Relaxed structures: Ta2PdS6

Sheets with different numbers of layers were taken from layered Ta2PdS6, stacked as in the bulk. Each sheet stands free in vacuum, and its atoms and in-plane lattice relaxed.

Ta2PdS6 (C2/m), relaxed in PBE+D3(BJ) (VASP):
{"group": "C2/m", "cell": {"a": 11.579, "b": 3.247, "c": 9.843, "beta": 114.81}, "sites": [["Pd", "2a", 0, 0, 0], ["S", "4i", 0.0088, 0, 0.2423], ["S", "4i", 0.1568, 0.5, 0.5406], ["S", "4i", 0.2216, 0, 0.1252], ["Ta", "4i", 0.1847, 0.5, 0.2924]]}

A sheet of Ta2PdS6 (C2/m), 1 layer, relaxed in PBE+D3(BJ) (VASP):
9
Lattice="9.202 -0.0059 0 -0.5714 3.1979 0 0 0 16.6208" pbc="T T F"
S 1.43 0.256 6.471
S 4.336 0.775 7.019
S 6.699 2.847 7.033
Ta 2.39 2.077 7.858
Pd 0 0 8.31
Ta 6.241 1.115 8.763
S 1.931 0.345 9.587
S 4.295 2.417 9.602
S 7.2 2.936 10.15

A sheet of Ta2PdS6 (C2/m), 2 layers, relaxed in PBE+D3(BJ) (VASP):
18
Lattice="9.2137 -0.0032 0 -0.5711 3.1967 0 0 0 22.313" pbc="T T F"
S 1.423 0.254 6.459
S 4.33 0.774 6.991
S 6.709 2.848 7.007
Ta 2.388 2.076 7.84
Pd 8.635 3.192 8.297
Ta 6.234 1.114 8.73
S 1.93 0.345 9.566
S 4.294 2.417 9.577
S 7.186 2.933 10.111
S 0.133 1.673 12.202
S 5.96 1.065 12.747
S 3.024 2.19 12.736
Ta 1.656 0.296 13.583
Pd 7.897 1.411 14.016
Ta 4.93 2.53 14.473
S 3.56 0.636 15.322
S 0.609 1.758 15.306
S 6.467 1.155 15.854
